AuVS2 (R-3m)

This crystal was built from AuCoS2 (R-3m) by replacing Co by V.

PBEsol: plane-wave DFT (our DFT code), gave the structure
HSE06: hybrid DFT (our DFT code), relaxed for itself
SevenNet-l3i5: machine-learned potential, relaxed for itself
r2SCAN: meta-GGA DFT (our DFT code), relaxed for itself

Computing times, on virtual CPUs of a shared AMD EPYC server
Method | k-points | One run
PBEsol (our DFT code) | 13×13×13 | 36 s on 1 CPU
r2SCAN (our DFT code) | 13×13×13 | 30 s on 1 CPU
TASK (VASP) | 13×13×13 | not given
HSE06 (our DFT code) | 12×12×12 | 51 s on 8 CPUs
RPA@r2SCAN (VASP) | n/a | not given
SevenNet-l3i5 | n/a | under 1 s on 1 CPU
PBEsol+DMFT (w2dynamics) | 12×12×12 | not given
One run is the wall time to compute the 4-atom cell from scratch, at fixed geometry with those k-points, plus any analysis of its bands, orbitals and charges, which differs between methods. The RPA's time for a cell covers about twenty starts of its program, on the primitive cell and several k-meshes, which count as one run. DMFT's k-points and times are for primitive cells, which can have fewer atoms, and one run covers its bands and all the iterations of its loop.

A machine-learned potential finds that this structure, once disturbed, distorts and gains at least 36 meV per atom. The formation energy's elemental references include the S8 molecule. The Fermi velocity is from interpolated bands, which at times puts it 10 to 20% too low. HSE06 tends to make a metal's bands too wide and its moments too large, so a GGA is often nearer to measurement. The density of states is a broadened average over interpolated bands, and can be 20% or more from the value at the Fermi level itself.

Property | PBEsol | HSE06 | SevenNet-l3i5 | r2SCAN
Formation energy (eV/atom) | −0.717 | −0.676 | −0.624 | −0.753
Volume per atom (Å³) | 16.16 | 16.81 | 17.59 | 17.07
Bulk modulus (GPa) | 116 | n/a | 76 | 106
Density of states at E_F (states/eV per atom) | 0.46 | 0.29 | n/a | 0.49
Shear modulus (GPa) | 54 | n/a | 25 | 49
Debye temperature from elasticity (K) | 341 | n/a | 239 | 329
Highest phonon at Γ (cm⁻¹) | 484 | 504 | 373 | 480
Mean Fermi velocity (10⁵ m/s) | 3.7 | 3.9 | n/a | 3.4

It has no band gap in PBEsol, and the states at the Fermi level are mainly V d and S p. It has none in HSE06 either. Dynamical mean-field theory (PBEsol+DMFT in w2dynamics; U = 4.9 eV and J = 0.64 eV on V d; a static U of 3 eV on S p) describes the paramagnet at 600 K. Such results depend on U and J, and some true Mott insulators stay metals. The paramagnet is a Fermi liquid. It has a mass enhancement of 1.3 and no large unscreened d moment.

At 0 K, PBEsol finds no imaginary vibration at the zone centre, though SevenNet-l3i5 finds it unstable, with imaginary vibration in a supercell of 64 atoms (down to 121i cm⁻¹). The RPA's numerical error is about 5 meV per atom in a crystal with a clear gap and 15 in one without, or at times three times that, so it doesn't resolve smaller differences. In RPA@r2SCAN (VASP), at the PBEsol geometry and so with some strain energy, this crystal's formation energy from the elements is −0.736 eV/atom.

Trigonal, R-3m (No. 166, hexagonal axes), with a = 3.139 Å, c = 22.733 Å
S 6c (0, 0, 0.3971)
V 3a (0, 0, 0)
Au 3b (0, 0, 1/2)